Relaxed structures from a DFT study of S on O's site in Ga2O3 (R-3c)

They can include metastable forms and reference structures, such as a clean host or a free molecule. Learned potentials proposed many of the starting structures, and made any amorphous part.

A periodic cell (Ga76O113S, charge +4), relaxed in r2SCAN:
190
Lattice="7.4783 10.0743 4.4812 12.4638 -1.4392 -4.4812 -4.9855 11.5135 -4.4812" pbc="T T T"
O 5.676 10.203 -7.869
O 8.48 11.483 -7.774
O 8.284 8.547 -7.739
Ga 7.36 10.083 -7.142
Ga 10.081 11.674 -6.571
Ga 7.443 7.209 -6.439
Ga 4.951 11.525 -6.45
O 9.214 4.394 -5.564
O 6.493 5.756 -5.609
O 11.5 5.908 -5.565
O 9.133 6.882 -5.606
O 4.241 7.058 -5.618
O 1.763 8.763 -5.643
O 6.796 8.864 -5.583
O 4.035 10.067 -5.615
O 1.752 11.38 -5.624
O 6.777 11.408 -5.632
O 11.698 11.361 -5.601
O 4.235 13.076 -5.591
O 9.232 13.064 -5.603
O 6.492 14.402 -5.59
O 11.469 14.39 -5.609
O 9.212 15.701 -5.597
Ga 10.631 7.756 -5.087
Ga 0.025 8.643 -4.871
Ga 7.425 4.283 -4.797
Ga 12.478 4.35 -4.764
Ga 4.967 8.606 -4.798
Ga 2.49 12.94 -4.778
Ga 7.505 13.023 -4.775
Ga 12.455 12.973 -4.769
Ga 9.968 17.278 -4.781
S 9.551 9.613 -4.495
Ga 12.624 10.112 -4.274
Ga 12.465 1.459 -4.181
Ga 4.994 5.745 -4.206
Ga -2.486 10.062 -4.186
Ga 2.542 10.074 -4.231
Ga 4.979 14.387 -4.166
Ga 9.98 14.415 -4.179
Ga 12.434 18.691 -4.219
Ga 9.847 5.542 -4.078
Ga 7.162 10.289 -4.13
O 8.494 8.959 -3.481
O 0.795 9.942 -3.456
O 8.452 0.001 -3.367
O 8.235 3.008 -3.355
O 5.963 4.309 -3.366
O 3.276 5.604 -3.367
O 13.22 5.625 -3.365
O 0.825 7.302 -3.42
O 5.771 7.347 -3.398
O 3.484 8.615 -3.383
O 13.41 8.637 -3.37
O 10.657 10.089 -3.442
O 3.229 11.656 -3.37
O 8.211 11.677 -3.352
O 13.21 11.65 -3.365
O 5.957 12.939 -3.358
O 0.973 12.972 -3.37
O 10.934 12.969 -3.353
O -1.739 14.317 -3.414
O 3.24 14.27 -3.36
O 8.234 14.267 -3.361
O 13.209 14.26 -3.363
O 5.736 15.959 -3.353
O 10.736 15.972 -3.369
O 15.689 15.969 -3.382
O 8.458 17.264 -3.365
O 10.719 18.578 -3.38
O 10.736 1.291 -3.348
O 13.221 3.013 -3.347
O 10.966 4.274 -3.34
O 8.163 5.626 -3.323
O 10.688 7.257 -3.277
O -1.508 8.641 -3.318
O 5.595 9.973 -3.322
O -1.748 11.632 -3.289
O 13.453 17.297 -3.347
Ga -2.528 7.154 -2.583
Ga 2.567 7.155 -2.551
Ga 0.058 11.506 -2.62
Ga 9.963 20.143 -2.566
Ga 9.966 2.838 -2.507
Ga 4.975 2.88 -2.545
Ga 14.953 2.941 -2.541
Ga 12.501 7.172 -2.493
Ga 14.959 11.523 -2.528
Ga 4.915 11.566 -2.473
Ga 2.483 15.838 -2.532
Ga 7.477 15.839 -2.537
Ga 12.463 15.829 -2.545
Ga 7.365 7.083 -2.417
Ga 9.916 11.665 -2.409
Ga 0.218 8.582 -2.137
Ga 4.999 0.001 -1.952
Ga 2.501 12.997 -1.953
Ga 9.977 17.256 -1.964
Ga 2.489 4.315 -1.936
Ga 7.466 4.264 -1.927
Ga 12.462 4.318 -1.926
Ga 14.953 8.647 -1.943
Ga 4.956 8.652 -1.931
Ga 17.461 12.926 -1.929
Ga 7.418 12.984 -1.924
Ga 12.455 12.962 -1.946
Ga -0.003 17.271 -1.94
Ga 4.977 17.266 -1.934
Ga 9.982 8.575 -1.742
O 6.742 8.51 -1.18
O -0.457 10.173 -1.196
O 4.227 1.552 -1.117
O 1.5 2.874 -1.104
O 6.485 2.854 -1.122
O -0.745 4.221 -1.103
O 4.228 4.183 -1.127
O 9.211 4.181 -1.121
O 6.711 5.844 -1.077
O 1.737 5.898 -1.128
O 11.701 5.892 -1.108
O 16.689 5.886 -1.128
O 4.036 7.182 -1.132
O 8.943 7.167 -1.145
O 13.967 7.204 -1.121
O 1.821 8.494 -1.147
O 11.723 8.531 -1.14
O 16.691 8.503 -1.138
O 4.238 10.216 -1.095
O 9.21 10.19 -1.147
O 14.191 10.208 -1.124
O 1.577 11.535 -1.147
O 6.49 11.515 -1.114
O 11.455 11.515 -1.13
O 16.46 11.509 -1.116
O 4.223 12.84 -1.101
O 9.16 12.839 -1.074
O 14.181 12.804 -1.127
O 1.719 14.53 -1.117
O 6.7 14.544 -1.109
O 11.699 14.518 -1.122
O 3.995 15.836 -1.111
O 8.989 15.825 -1.131
O 1.724 17.14 -1.126
O 6.716 17.15 -1.121
O 4.225 18.846 -1.101
O 6.488 20.161 -1.116
Ga 2.492 1.431 -0.36
Ga 4.97 5.743 -0.275
Ga 9.971 5.723 -0.268
Ga 2.523 10.067 -0.292
Ga 7.465 10.082 -0.286
Ga 12.473 10.098 -0.282
Ga 17.434 10.075 -0.318
Ga 4.971 14.406 -0.273
Ga 9.971 14.405 -0.281
Ga 2.48 18.691 -0.308
Ga 5.001 2.897 0.268
Ga 2.499 7.206 0.283
Ga 12.468 7.186 0.321
Ga 4.984 11.52 0.329
Ga 14.953 11.509 0.3
Ga 2.479 15.825 0.288
Ga 7.486 15.818 0.282
Ga 7.463 7.189 0.361
Ga 9.969 11.514 0.356
O 5.734 4.453 1.125
O 3.476 5.781 1.116
O 8.463 5.76 1.13
O 5.733 7.081 1.123
O 10.713 7.077 1.104
O 3.232 8.772 1.119
O 8.238 8.765 1.105
O 13.205 8.767 1.114
O 5.97 10.067 1.12
O 10.941 10.065 1.116
O 3.235 11.388 1.126
O 8.229 11.375 1.132
O 13.208 11.387 1.114
O 5.745 13.086 1.139
O 10.717 13.079 1.133
O 3.475 14.404 1.132
O 8.465 14.396 1.133
O 5.762 15.703 1.146
Ga 4.969 8.64 1.942
Ga 9.965 8.635 1.956
Ga 7.482 12.96 1.952
Ga 7.465 10.077 2.535
O 6.511 8.638 3.38
O 9.201 9.936 3.38
O 6.73 11.649 3.386

A periodic cell (Ga76O113S, charge +1, atomic moments summing to 0.8 μB), relaxed in r2SCAN:
190
Lattice="7.4783 10.0743 4.4812 12.4638 -1.4392 -4.4812 -4.9855 11.5135 -4.4812" pbc="T T T"
O 8.218 8.524 -7.854
O 5.682 10.205 -7.873
O 8.453 11.568 -7.922
Ga 7.391 10.142 -7.153
Ga 10.176 11.813 -6.505
Ga 7.471 7.209 -6.412
Ga 4.95 11.518 -6.427
S 9.189 10.054 -5.705
O 9.207 4.423 -5.599
O 6.493 5.758 -5.6
O 11.486 5.751 -5.596
O 4.211 7.05 -5.606
O 9.214 7.009 -5.575
O 11.796 8.726 -5.558
O 1.729 8.763 -5.605
O 6.686 8.766 -5.584
O 3.991 10.069 -5.605
O 1.73 11.384 -5.601
O 6.701 11.37 -5.618
O 11.812 11.438 -5.625
O 4.222 13.081 -5.596
O 9.21 13.169 -5.622
O 6.496 14.38 -5.601
O 11.491 14.405 -5.61
O 9.208 15.731 -5.606
Ga 7.464 4.309 -4.778
Ga 12.478 4.322 -4.786
Ga -0.003 8.637 -4.78
Ga 4.943 8.609 -4.782
Ga 2.489 12.948 -4.774
Ga 7.474 12.934 -4.796
Ga 12.509 12.994 -4.754
Ga 9.971 17.277 -4.77
Ga 10.147 8.398 -4.628
Ga 12.443 1.473 -4.224
Ga 9.953 5.662 -4.18
Ga 4.983 5.755 -4.187
Ga -2.492 10.07 -4.207
Ga 2.488 10.074 -4.192
Ga 12.501 10.086 -4.169
Ga 4.992 14.384 -4.183
Ga 9.974 14.4 -4.186
Ga 12.44 18.693 -4.211
Ga 7.363 10.006 -4.103
O 8.444 0.002 -3.36
O 10.718 1.3 -3.369
O 8.228 2.999 -3.357
O 13.215 3.03 -3.38
O 5.963 4.315 -3.368
O 10.956 4.283 -3.355
O 3.246 5.624 -3.372
O 8.225 5.608 -3.352
O 13.227 5.627 -3.362
O 0.758 7.326 -3.364
O 5.736 7.322 -3.356
O -1.516 8.646 -3.35
O 3.463 8.628 -3.37
O 0.76 9.941 -3.364
O -1.711 11.649 -3.371
O 3.24 11.645 -3.362
O 8.256 11.581 -3.427
O 13.231 11.655 -3.35
O 5.975 12.934 -3.364
O 10.951 12.94 -3.377
O 0.981 12.961 -3.37
O 8.231 14.239 -3.366
O 3.255 14.262 -3.36
O 13.23 14.27 -3.355
O -1.727 14.37 -3.424
O 5.743 15.952 -3.356
O 10.728 15.959 -3.364
O 15.713 15.979 -3.351
O 8.456 17.26 -3.354
O 13.441 17.281 -3.357
O 10.717 18.577 -3.362
O 10.736 7.217 -3.284
O 8.464 8.61 -3.332
O 13.454 8.629 -3.343
O 5.677 9.94 -3.337
O 10.781 9.902 -3.308
Ga 4.98 2.885 -2.551
Ga 14.939 2.996 -2.55
Ga 9.964 2.859 -2.532
Ga -2.491 7.195 -2.532
Ga 2.498 7.19 -2.544
Ga 7.473 7.175 -2.518
Ga 12.498 7.178 -2.498
Ga 0.035 11.504 -2.526
Ga 4.96 11.527 -2.517
Ga 9.986 11.495 -2.538
Ga 14.96 11.52 -2.527
Ga 2.505 15.834 -2.534
Ga 7.478 15.818 -2.536
Ga 12.465 15.835 -2.534
Ga 9.961 20.147 -2.538
Ga 2.501 4.329 -1.966
Ga 0.028 8.611 -1.957
Ga 17.446 12.948 -1.957
Ga 4.981 0.002 -1.943
Ga 7.481 4.309 -1.949
Ga 12.447 4.314 -1.945
Ga 4.976 8.628 -1.937
Ga 9.968 8.632 -1.867
Ga 14.952 8.641 -1.945
Ga 12.458 12.949 -1.939
Ga 2.494 12.967 -1.946
Ga 7.469 12.963 -1.947
Ga 0.018 17.279 -1.95
Ga 4.989 17.272 -1.943
Ga 9.957 17.266 -1.948
O 1.507 2.899 -1.162
O 4.217 1.572 -1.117
O 6.497 2.873 -1.128
O -0.758 4.195 -1.134
O 4.241 4.199 -1.142
O 9.217 4.179 -1.118
O 1.744 5.891 -1.131
O 6.728 5.881 -1.12
O 11.715 5.872 -1.098
O 16.692 5.888 -1.124
O 4.008 7.194 -1.127
O 8.989 7.184 -1.1
O 13.978 7.202 -1.106
O 1.757 8.503 -1.125
O 6.718 8.505 -1.121
O 11.711 8.491 -1.097
O 16.684 8.504 -1.131
O 4.23 10.207 -1.114
O 9.208 10.208 -1.116
O 14.196 10.205 -1.113
O 1.532 11.519 -1.115
O 6.504 11.514 -1.135
O 11.479 11.508 -1.118
O 16.459 11.518 -1.125
O 4.231 12.829 -1.122
O 9.21 12.812 -1.146
O 14.191 12.82 -1.114
O 1.765 14.542 -1.118
O 6.715 14.524 -1.123
O 11.703 14.516 -1.127
O 4.011 15.842 -1.114
O 8.984 15.825 -1.129
O 1.744 17.147 -1.117
O 6.723 17.142 -1.118
O 4.227 18.844 -1.119
O 6.493 20.151 -1.119
Ga 2.46 1.454 -0.355
Ga 9.975 5.74 -0.283
Ga 4.991 5.764 -0.304
Ga 2.499 10.075 -0.289
Ga 7.467 10.074 -0.292
Ga 12.465 10.07 -0.286
Ga 17.429 10.08 -0.315
Ga 4.981 14.398 -0.295
Ga 9.964 14.387 -0.309
Ga 2.486 18.714 -0.298
Ga 5.019 2.898 0.264
Ga 2.492 7.218 0.28
Ga 7.478 7.194 0.303
Ga 12.464 7.187 0.317
Ga 4.977 11.518 0.297
Ga 9.969 11.513 0.29
Ga 14.943 11.512 0.3
Ga 2.509 15.846 0.304
Ga 7.477 15.834 0.292
O 5.755 4.459 1.114
O 3.49 5.798 1.106
O 8.464 5.757 1.125
O 5.747 7.073 1.122
O 10.726 7.062 1.13
O 3.252 8.773 1.117
O 8.233 8.767 1.116
O 13.211 8.763 1.13
O 5.963 10.079 1.111
O 10.945 10.074 1.121
O 3.247 11.392 1.124
O 8.232 11.385 1.11
O 13.207 11.383 1.124
O 5.739 13.086 1.109
O 10.724 13.083 1.105
O 3.474 14.398 1.122
O 8.458 14.392 1.099
O 5.741 15.706 1.12
Ga 4.984 8.641 1.938
Ga 9.966 8.635 1.941
Ga 7.476 12.956 1.924
Ga 7.467 10.078 2.519
O 6.704 11.646 3.338
O 6.495 8.641 3.357
O 9.207 9.943 3.351

A periodic cell (Ga76O113S, charge +3, atomic moments summing to 0.8 μB), relaxed in r2SCAN:
190
Lattice="7.4783 10.0743 4.4812 12.4638 -1.4392 -4.4812 -4.9855 11.5135 -4.4812" pbc="T T T"
O 5.69 10.186 -7.849
O 8.495 11.476 -7.771
O 8.298 8.555 -7.724
Ga 7.37 10.083 -7.097
Ga 10.104 11.675 -6.561
Ga 7.444 7.192 -6.441
Ga 4.986 11.504 -6.413
O 11.983 8.714 -5.651
O 11.792 11.401 -5.651
O 9.224 4.385 -5.578
O 6.499 5.742 -5.606
O 11.487 5.833 -5.573
O 9.138 6.876 -5.614
O 4.245 7.058 -5.619
O 1.759 8.759 -5.64
O 6.811 8.807 -5.558
O 4.037 10.052 -5.61
O 6.802 11.33 -5.579
O 1.754 11.371 -5.627
O 4.25 13.062 -5.588
O 9.236 13.079 -5.604
O 6.508 14.38 -5.589
O 11.481 14.397 -5.611
O 9.216 15.708 -5.6
Ga 10.448 7.966 -5.079
Ga 7.458 4.284 -4.782
Ga 12.479 4.33 -4.773
Ga 0.027 8.635 -4.84
Ga 4.985 8.602 -4.777
S 9.601 9.986 -4.839
Ga 2.504 12.934 -4.786
Ga 7.498 12.963 -4.765
Ga 12.479 12.994 -4.766
Ga 9.965 17.283 -4.786
Ga 12.633 10.118 -4.282
Ga 12.483 1.439 -4.172
Ga 4.999 5.741 -4.197
Ga -2.476 10.065 -4.19
Ga 2.539 10.061 -4.223
Ga 4.992 14.386 -4.17
Ga 9.977 14.413 -4.185
Ga 12.441 18.685 -4.216
Ga 9.906 5.575 -4.12
Ga 7.323 10.1 -4.026
O 10.606 10.183 -3.574
O 8.463 -0.007 -3.359
O 8.245 2.989 -3.353
O 13.23 3.008 -3.352
O 5.973 4.303 -3.369
O 3.273 5.604 -3.364
O 13.216 5.63 -3.361
O 0.81 7.301 -3.4
O 5.741 7.325 -3.376
O 10.689 7.296 -3.351
O 3.483 8.616 -3.372
O 13.419 8.647 -3.373
O 0.797 9.92 -3.431
O 3.246 11.642 -3.374
O 13.223 11.651 -3.366
O 5.964 12.939 -3.356
O 0.999 12.964 -3.386
O 10.946 12.976 -3.356
O -1.725 14.317 -3.414
O 3.253 14.265 -3.36
O 8.24 14.256 -3.36
O 13.225 14.261 -3.36
O 5.75 15.958 -3.354
O 10.738 15.97 -3.37
O 15.707 15.967 -3.379
O 8.46 17.262 -3.373
O 13.46 17.289 -3.35
O 10.72 18.575 -3.38
O 10.757 1.271 -3.33
O 10.972 4.265 -3.339
O 8.206 5.602 -3.335
O -1.51 8.642 -3.309
O 5.643 9.952 -3.324
O -1.714 11.636 -3.316
O 8.208 11.666 -3.309
O 8.362 8.695 -3.186
Ga 4.991 2.871 -2.55
Ga -2.505 7.143 -2.57
Ga 0.08 11.496 -2.626
Ga 9.966 20.142 -2.565
Ga 9.975 2.83 -2.511
Ga 14.96 2.938 -2.54
Ga 7.42 7.137 -2.491
Ga 2.556 7.161 -2.544
Ga 12.473 7.195 -2.517
Ga 4.946 11.542 -2.495
Ga 14.967 11.516 -2.522
Ga 2.499 15.835 -2.531
Ga 7.488 15.832 -2.539
Ga 12.464 15.827 -2.541
Ga 9.923 11.669 -2.4
Ga 0.162 8.554 -2.072
Ga 5.001 -0.007 -1.965
Ga 2.519 12.985 -1.96
Ga 9.98 17.258 -1.963
Ga 2.5 4.308 -1.934
Ga 7.482 4.285 -1.935
Ga 12.464 4.315 -1.929
Ga 4.966 8.638 -1.923
Ga 9.883 8.588 -1.875
Ga 14.96 8.642 -1.943
Ga 17.465 12.915 -1.933
Ga 7.43 12.979 -1.92
Ga 12.47 12.962 -1.942
Ga 0.009 17.274 -1.949
Ga 4.985 17.265 -1.936
O 11.658 8.544 -1.203
O 1.584 11.518 -1.16
O 4.243 1.551 -1.123
O 1.515 2.864 -1.101
O 6.505 2.856 -1.13
O -0.742 4.191 -1.101
O 4.243 4.18 -1.129
O 9.223 4.166 -1.116
O 1.744 5.884 -1.123
O 6.723 5.865 -1.109
O 11.695 5.896 -1.127
O 16.691 5.886 -1.128
O 4.027 7.179 -1.121
O 8.966 7.15 -1.099
O 13.954 7.211 -1.126
O 1.808 8.485 -1.136
O 6.709 8.504 -1.103
O 16.697 8.498 -1.128
O 4.242 10.209 -1.097
O 9.227 10.221 -1.12
O 14.191 10.2 -1.126
O 6.492 11.512 -1.105
O 11.47 11.516 -1.141
O 16.469 11.496 -1.112
O 4.236 12.831 -1.106
O 14.196 12.804 -1.123
O 9.17 12.851 -1.066
O 1.745 14.528 -1.119
O 6.711 14.539 -1.109
O 11.706 14.517 -1.121
O 4.01 15.831 -1.108
O 8.996 15.826 -1.128
O 1.732 17.134 -1.119
O 6.722 17.145 -1.115
O 4.234 18.843 -1.095
O 6.5 20.151 -1.117
Ga 2.512 1.424 -0.349
Ga 4.99 5.746 -0.29
Ga 9.972 5.726 -0.271
Ga 2.526 10.058 -0.293
Ga 7.474 10.078 -0.28
Ga 12.454 10.069 -0.311
Ga 17.443 10.066 -0.297
Ga 4.981 14.396 -0.276
Ga 9.978 14.406 -0.276
Ga 2.491 18.687 -0.305
Ga 5.019 2.893 0.263
Ga 2.497 7.197 0.292
Ga 7.475 7.187 0.328
Ga 12.46 7.18 0.299
Ga 4.988 11.514 0.323
Ga 14.956 11.497 0.304
Ga 2.5 15.827 0.293
Ga 7.492 15.814 0.285
Ga 9.972 11.507 0.351
O 5.751 4.448 1.118
O 3.485 5.773 1.114
O 8.467 5.758 1.139
O 5.743 7.07 1.131
O 10.728 7.069 1.116
O 3.237 8.768 1.125
O 8.241 8.763 1.122
O 13.203 8.757 1.093
O 5.971 10.073 1.139
O 10.952 10.06 1.116
O 3.24 11.385 1.125
O 8.236 11.375 1.142
O 13.21 11.374 1.104
O 5.752 13.077 1.139
O 10.728 13.073 1.132
O 3.481 14.394 1.131
O 8.468 14.391 1.138
O 5.765 15.688 1.136
Ga 4.981 8.636 1.941
Ga 9.972 8.628 1.947
Ga 7.488 12.952 1.96
Ga 7.476 10.07 2.541
O 6.517 8.633 3.389
O 9.215 9.933 3.381
O 6.738 11.636 3.399

A periodic cell (Ga76O113S, charge +6), relaxed in r2SCAN:
190
Lattice="7.4783 10.0743 4.4812 12.4638 -1.4392 -4.4812 -4.9855 11.5135 -4.4812" pbc="T T T"
Ga 7.366 9.926 -8.491
O 8.271 8.378 -7.917
O 5.622 10.155 -7.864
O 8.25 10.777 -6.962
Ga 7.516 7.145 -6.547
Ga 4.87 11.507 -6.501
Ga 10.136 11.645 -6.501
O 6.791 9.017 -5.788
O 9.202 4.467 -5.621
O 6.515 5.811 -5.615
O 11.449 5.78 -5.609
O 4.254 7.121 -5.611
O 9.176 7.137 -5.613
O 1.716 8.785 -5.609
O 11.65 8.777 -5.615
O 4.006 10.079 -5.594
S 7.615 10.283 -5.604
O 1.726 11.392 -5.617
O 11.713 11.393 -5.587
O 9.167 12.996 -5.624
O 4.227 13.063 -5.599
O 6.494 14.376 -5.59
O 11.454 14.362 -5.64
O 9.2 15.666 -5.618
O 6.578 11.394 -5.433
Ga 7.461 4.334 -4.788
Ga 12.466 4.381 -4.801
Ga -0.012 8.64 -4.8
Ga 2.483 12.961 -4.782
Ga 12.481 12.971 -4.754
Ga 9.934 17.251 -4.793
Ga 4.913 8.673 -4.698
Ga 7.495 13.058 -4.665
Ga 10.053 8.477 -4.63
Ga 12.306 1.623 -4.307
Ga 9.966 5.679 -4.193
Ga 4.99 5.797 -4.202
Ga -2.438 10.052 -4.177
Ga 2.448 10.095 -4.195
Ga 12.458 10.073 -4.186
Ga 4.971 14.391 -4.174
Ga 10.009 14.422 -4.188
Ga 12.346 18.631 -4.171
O 8.405 -0.007 -3.381
O 8.225 3.002 -3.368
O 13.204 2.975 -3.373
O 10.957 4.262 -3.386
O 5.971 4.356 -3.373
O 8.245 5.602 -3.371
O 13.214 5.598 -3.375
O 3.264 5.661 -3.365
O 0.744 7.345 -3.369
O 5.757 7.388 -3.408
O -1.51 8.619 -3.376
O 8.45 8.589 -3.357
O 13.405 8.623 -3.372
O 10.666 9.936 -3.429
O 0.712 9.961 -3.383
O 13.191 11.641 -3.352
O 3.204 11.656 -3.362
O 0.943 12.977 -3.367
O 10.966 12.982 -3.369
O -1.839 14.274 -3.438
O 3.235 14.252 -3.362
O 13.229 14.267 -3.366
O 5.744 15.946 -3.36
O 15.735 15.915 -3.398
O 10.749 15.985 -3.381
O 8.461 17.262 -3.385
O 13.454 17.28 -3.366
O 10.656 18.583 -3.364
O 10.725 1.281 -3.326
O 10.713 7.253 -3.317
O 3.45 8.674 -3.344
O 5.718 9.973 -3.322
O -1.783 11.699 -3.33
O 8.281 11.688 -3.321
O 5.983 12.976 -3.33
O 8.278 14.28 -3.341
Ga 7.499 10.087 -2.747
Ga 5.009 2.915 -2.563
Ga 14.933 2.942 -2.554
Ga 7.465 7.118 -2.563
Ga -2.476 7.169 -2.562
Ga 2.47 7.212 -2.551
Ga 4.918 11.571 -2.555
Ga 10.042 11.555 -2.551
Ga 9.941 2.865 -2.512
Ga 12.48 7.162 -2.54
Ga 0.01 11.518 -2.544
Ga 14.929 11.503 -2.538
Ga 2.491 15.826 -2.547
Ga 12.474 15.837 -2.54
Ga 7.484 15.859 -2.545
Ga 9.909 20.143 -2.537
Ga 4.994 0.008 -1.982
Ga 7.482 4.31 -1.953
Ga 12.43 4.302 -1.953
Ga 2.511 4.358 -1.952
Ga 14.919 8.636 -1.966
Ga -0.011 8.651 -1.969
Ga 17.397 12.96 -1.979
Ga 4.987 17.236 -1.96
Ga -0.009 17.259 -1.961
Ga 9.982 8.57 -1.884
Ga 4.924 8.656 -1.909
Ga 2.472 12.964 -1.944
Ga 7.518 13.014 -1.894
Ga 12.475 12.974 -1.941
Ga 9.977 17.284 -1.949
O 9.073 10.16 -1.254
O 4.269 1.579 -1.157
O -0.777 4.213 -1.197
O 16.67 8.469 -1.161
O 6.746 8.625 -1.212
O 6.605 11.431 -1.229
O 4.254 18.867 -1.193
O 1.444 2.879 -1.104
O 6.493 2.89 -1.134
O 4.223 4.188 -1.106
O 9.209 4.172 -1.124
O 1.731 5.893 -1.127
O 6.709 5.921 -1.141
O 11.702 5.875 -1.143
O 16.7 5.889 -1.129
O 4.001 7.205 -1.125
O 8.963 7.178 -1.094
O 13.96 7.186 -1.139
O 1.714 8.511 -1.136
O 11.695 8.516 -1.123
O 4.22 10.238 -1.093
O 14.193 10.206 -1.126
O 1.482 11.519 -1.13
O 11.449 11.494 -1.131
O 16.473 11.51 -1.127
O 4.25 12.816 -1.123
O 9.245 12.829 -1.075
O 14.198 12.83 -1.125
O 1.732 14.52 -1.119
O 6.735 14.532 -1.1
O 11.726 14.546 -1.125
O 3.994 15.824 -1.129
O 8.997 15.853 -1.133
O 1.72 17.126 -1.145
O 6.719 17.153 -1.136
O 6.431 20.207 -1.129
Ga 2.598 1.521 -0.434
Ga 2.539 18.62 -0.363
Ga 9.978 5.723 -0.302
Ga 4.974 5.773 -0.304
Ga 17.332 10.041 -0.311
Ga 2.454 10.075 -0.307
Ga 12.471 10.069 -0.314
Ga 4.989 14.406 -0.314
Ga 9.997 14.445 -0.303
Ga 7.467 10.083 -0.149
Ga 5.022 2.915 0.271
Ga 2.48 7.207 0.275
Ga 7.492 7.161 0.289
Ga 12.477 7.174 0.268
Ga 4.91 11.519 0.297
Ga 14.922 11.54 0.285
Ga 10.011 11.583 0.3
Ga 2.497 15.787 0.287
Ga 7.482 15.867 0.274
O 5.735 4.476 1.108
O 8.463 5.748 1.117
O 3.479 5.782 1.113
O 10.752 7.019 1.078
O 5.768 7.131 1.118
O 3.215 8.771 1.097
O 8.251 8.78 1.14
O 13.164 8.773 1.113
O 5.954 10.1 1.15
O 10.85 10.088 1.139
O 3.208 11.379 1.119
O 8.247 11.416 1.147
O 13.178 11.388 1.091
O 5.771 13.014 1.122
O 3.485 14.354 1.109
O 8.496 14.444 1.107
O 5.746 15.675 1.104
O 10.73 13.115 1.153
Ga 7.51 13.056 1.844
Ga 10.029 8.533 1.868
Ga 4.914 8.637 1.928
Ga 7.486 10.105 2.401
O 6.603 8.724 3.471
O 6.767 11.488 3.643
O 8.969 10.104 3.697
